Relaxed structures: VWN2

One point defect at a time was put into VWN2: W vacancy (site 1 of 3); W vacancy (site 3 of 3). The perfect cell has 48 atoms. Its lattice was held, and the atoms relaxed.

VWN2 (P3m1), relaxed in r2SCAN+D3(BJ):
{"group": "P3m1", "cell": {"a": 2.799, "c": 16.44}, "sites": [["N", "1c", "2/3", "1/3", 0.0041], ["N", "1c", "2/3", "1/3", 0.1645], ["N", "1c", "2/3", "1/3", 0.3246], ["N", "1c", "2/3", "1/3", 0.498], ["N", "1c", "2/3", "1/3", 0.6733], ["N", "1c", "2/3", "1/3", 0.8354], ["V", "1a", 0, 0, 0.0862], ["V", "1a", 0, 0, 0.2437], ["V", "1a", 0, 0, 0.7532], ["W", "1a", 0, 0, 0.4104], ["W", "1a", 0, 0, 0.5868], ["W", "1a", 0, 0, 0.9198]]}

A neutral W vacancy (site 1 of 3) in VWN2 (P3m1), 48-atom cell, relaxed in r2SCAN:
{"group": "P3m1", "cell": {"a": 5.62, "c": 16.485}, "sites": [["N", "1a", 0, 0, 0.0015], ["N", "1a", 0, 0, 0.1648], ["N", "1a", 0, 0, 0.3258], ["N", "1a", 0, 0, 0.4987], ["N", "1a", 0, 0, 0.672], ["N", "1a", 0, 0, 0.8372], ["N", "3d", 0.0062, 0.5031, 0.8323], ["N", "3d", 0.0071, 0.5036, 0.0062], ["N", "3d", 0.5002, 0.0003, 0.499], ["N", "3d", 0.5002, 0.0003, 0.1641], ["N", "3d", 0.5003, 0.0005, 0.3253], ["N", "3d", 0.5004, 0.0008, 0.6731], ["V", "1c", "2/3", "1/3", 0.0789], ["V", "1c", "2/3", "1/3", 0.2418], ["V", "1c", "2/3", "1/3", 0.7607], ["V", "3d", 0.1664, 0.3328, 0.2426], ["V", "3d", 0.1704, 0.3408, 0.0843], ["V", "3d", 0.1707, 0.3413, 0.7551], ["W", "1c", "2/3", "1/3", 0.4108], ["W", "1c", "2/3", "1/3", 0.5885], ["W", "3d", 0.1671, 0.3341, 0.4106], ["W", "3d", 0.1671, 0.3343, 0.5877], ["W", "3d", 0.1676, 0.3352, 0.9197]]}

A neutral W vacancy (site 1 of 3) in VWN2 (P3m1), 48-atom cell, relaxed in PBEsol:
{"group": "P3m1", "cell": {"a": 5.591, "c": 16.409}, "sites": [["N", "1a", 0, 0, 0.0019], ["N", "1a", 0, 0, 0.1644], ["N", "1a", 0, 0, 0.3248], ["N", "1a", 0, 0, 0.4988], ["N", "1a", 0, 0, 0.6731], ["N", "1a", 0, 0, 0.8371], ["N", "3d", 0.0058, 0.5029, 0.8325], ["N", "3d", 0.0062, 0.5031, 0.0061], ["N", "3d", 0.5001, 0.0002, 0.4991], ["N", "3d", 0.5002, 0.0004, 0.1638], ["N", "3d", 0.5002, 0.0005, 0.3244], ["N", "3d", 0.5004, 0.0007, 0.6741], ["V", "1c", "2/3", "1/3", 0.0793], ["V", "1c", "2/3", "1/3", 0.2421], ["V", "1c", "2/3", "1/3", 0.7601], ["V", "3d", 0.1665, 0.333, 0.2428], ["V", "3d", 0.1701, 0.3402, 0.0843], ["V", "3d", 0.1703, 0.3407, 0.7548], ["W", "1c", "2/3", "1/3", 0.4108], ["W", "1c", "2/3", "1/3", 0.5886], ["W", "3d", 0.1669, 0.3338, 0.4105], ["W", "3d", 0.1669, 0.3339, 0.5877], ["W", "3d", 0.1679, 0.3359, 0.9197]]}

A neutral W vacancy (site 1 of 3) in VWN2 (P3m1), 48-atom cell, relaxed in r2SCAN+D3(BJ):
{"group": "P3m1", "cell": {"a": 5.599, "c": 16.44}, "sites": [["N", "1a", 0, 0, 0.0018], ["N", "1a", 0, 0, 0.1647], ["N", "1a", 0, 0, 0.3255], ["N", "1a", 0, 0, 0.4987], ["N", "1a", 0, 0, 0.6724], ["N", "1a", 0, 0, 0.837], ["N", "3d", 0.0056, 0.5028, 0.8325], ["N", "3d", 0.0064, 0.5032, 0.0061], ["N", "3d", 0.5002, 0.0003, 0.499], ["N", "3d", 0.5002, 0.0004, 0.164], ["N", "3d", 0.5003, 0.0005, 0.325], ["N", "3d", 0.5005, 0.0009, 0.6734], ["V", "1c", "2/3", "1/3", 0.079], ["V", "1c", "2/3", "1/3", 0.2418], ["V", "1c", "2/3", "1/3", 0.7607], ["V", "3d", 0.1664, 0.3329, 0.2425], ["V", "3d", 0.1702, 0.3404, 0.0843], ["V", "3d", 0.1705, 0.3409, 0.7551], ["W", "1c", "2/3", "1/3", 0.4107], ["W", "1c", "2/3", "1/3", 0.5885], ["W", "3d", 0.1671, 0.3341, 0.4105], ["W", "3d", 0.1672, 0.3343, 0.5877], ["W", "3d", 0.1676, 0.3352, 0.9197]]}

A neutral W vacancy (site 3 of 3) in VWN2 (P3m1), 48-atom cell, relaxed in r2SCAN:
{"group": "P3m1", "cell": {"a": 5.62, "c": 16.485}, "sites": [["N", "1a", 0, 0, 0.0033], ["N", "1a", 0, 0, 0.1653], ["N", "1a", 0, 0, 0.3292], ["N", "1a", 0, 0, 0.4965], ["N", "1a", 0, 0, 0.67], ["N", "1a", 0, 0, 0.8341], ["N", "3d", 0.0025, 0.5013, 0.5017], ["N", "3d", 0.0069, 0.5034, 0.3252], ["N", "3d", 0.5001, 0.0002, 0.8337], ["N", "3d", 0.5001, 0.0003, 0.0035], ["N", "3d", 0.5001, 0.0003, 0.1661], ["N", "3d", 0.5004, 0.0008, 0.6702], ["V", "1c", "2/3", "1/3", 0.0881], ["V", "1c", "2/3", "1/3", 0.251], ["V", "1c", "2/3", "1/3", 0.7509], ["V", "3d", 0.1664, 0.3328, 0.0873], ["V", "3d", 0.1674, 0.3348, 0.752], ["V", "3d", 0.1704, 0.3408, 0.2459], ["W", "1c", "2/3", "1/3", 0.58], ["W", "1c", "2/3", "1/3", 0.9191], ["W", "3d", 0.1666, 0.3332, 0.4107], ["W", "3d", 0.1669, 0.3338, 0.9192], ["W", "3d", 0.1689, 0.3377, 0.5853]]}

A neutral W vacancy (site 3 of 3) in VWN2 (P3m1), 48-atom cell, relaxed in PBEsol:
{"group": "P3m1", "cell": {"a": 5.591, "c": 16.409}, "sites": [["N", "1a", 0, 0, 0.0041], ["N", "1a", 0, 0, 0.1655], ["N", "1a", 0, 0, 0.3287], ["N", "1a", 0, 0, 0.4963], ["N", "1a", 0, 0, 0.6706], ["N", "1a", 0, 0, 0.8337], ["N", "3d", 0.0015, 0.5008, 0.5008], ["N", "3d", 0.0061, 0.503, 0.3249], ["N", "3d", 0.5, 0, 0.8334], ["N", "3d", 0.5001, 0.0002, 0.0043], ["N", "3d", 0.5002, 0.0004, 0.1661], ["N", "3d", 0.5003, 0.0007, 0.6707], ["V", "1c", "2/3", "1/3", 0.0878], ["V", "1c", "2/3", "1/3", 0.2506], ["V", "1c", "2/3", "1/3", 0.751], ["V", "3d", 0.1665, 0.3329, 0.0871], ["V", "3d", 0.1672, 0.3344, 0.7521], ["V", "3d", 0.1701, 0.3401, 0.2459], ["W", "1c", "2/3", "1/3", 0.5801], ["W", "1c", "2/3", "1/3", 0.9192], ["W", "3d", 0.1669, 0.3337, 0.9193], ["W", "3d", 0.1671, 0.3341, 0.4107], ["W", "3d", 0.1687, 0.3374, 0.5853]]}

A neutral W vacancy (site 3 of 3) in VWN2 (P3m1), 48-atom cell, relaxed in r2SCAN+D3(BJ):
{"group": "P3m1", "cell": {"a": 5.599, "c": 16.44}, "sites": [["N", "1a", 0, 0, 0.0036], ["N", "1a", 0, 0, 0.1653], ["N", "1a", 0, 0, 0.3289], ["N", "1a", 0, 0, 0.4966], ["N", "1a", 0, 0, 0.6703], ["N", "1a", 0, 0, 0.834], ["N", "3d", 0.0021, 0.501, 0.5014], ["N", "3d", 0.0062, 0.5031, 0.3251], ["N", "3d", 0.5001, 0.0001, 0.8336], ["N", "3d", 0.5001, 0.0003, 0.0038], ["N", "3d", 0.5002, 0.0004, 0.1661], ["N", "3d", 0.5004, 0.0008, 0.6703], ["V", "1c", "2/3", "1/3", 0.088], ["V", "1c", "2/3", "1/3", 0.2509], ["V", "1c", "2/3", "1/3", 0.7509], ["V", "3d", 0.1664, 0.3328, 0.0873], ["V", "3d", 0.1674, 0.3347, 0.752], ["V", "3d", 0.1702, 0.3404, 0.2459], ["W", "1c", "2/3", "1/3", 0.58], ["W", "1c", "2/3", "1/3", 0.9192], ["W", "3d", 0.1666, 0.3333, 0.4106], ["W", "3d", 0.1669, 0.3338, 0.9193], ["W", "3d", 0.1688, 0.3376, 0.5853]]}
